Computed properties of PdPtTe4 (Pca21)

This crystal was modelled from PdSe2 (Pbca) by making a 2 + 2 superlattice of Pd and Pt (100) planes, then replacing Se by Te.

We optimised the atoms and lattice with plane-wave r2SCAN in VASP, keeping the symmetry. For comparison we relaxed it with PBEsol (VASP) and the machine-learned potential MACE-MPA-0.

Computing times, on virtual CPUs of a shared Intel Xeon server
Method | k-points | One run
r2SCAN (VASP) | 5×5×3 | not given
r2SCAN (GPAW) | 5×5×3 | 33 min on 8 CPUs
PBEsol (VASP) | 5×5×3 | not given
revTPSS (VASP) | 5×5×3 | not given
r2SCAN-L (VASP) | 5×5×3 | not given
HSE06 (VASP) | 3×3×2 | not given
MACE-MPA-0 | n/a | under 1 s on 1 CPU
One run is the wall time to compute the 24-atom cell from scratch, at fixed geometry with those k-points, plus any analysis of its bands, orbitals and charges, which differs between methods.

Method | Formation energy (eV/atom) | Volume per atom (Å³) | Bulk modulus (GPa)
r2SCAN | −0.290 | 24.56 | n/a
PBEsol | −0.317 | 23.71 | n/a
MACE-MPA-0 | −0.323 | 25.09 | 66

It has no band gap in r2SCAN.

At 0 K, MACE-MPA-0 finds no imaginary vibration at the zone centre.

data_PdPtTe4
_symmetry_space_group_name_H-M 'Pca21'
_symmetry_Int_Tables_number 29
_cell_length_a 6.673
_cell_length_b 13.286
_cell_length_c 6.648
_cell_angle_alpha 90
_cell_angle_beta 90
_cell_angle_gamma 90
loop_
_atom_site_label
_atom_site_fract_x
_atom_site_fract_y
_atom_site_fract_z
Te1 0.1354 0.1917 0.1389
Te2 0.1296 0.6904 0.1243
Te3 0.6322 0.0588 0.3711
Te4 0.1312 0.4395 0.3665
Pt1 0.4997 0.1242 0.0028
Pd1 0.0002 0.6255 0.4964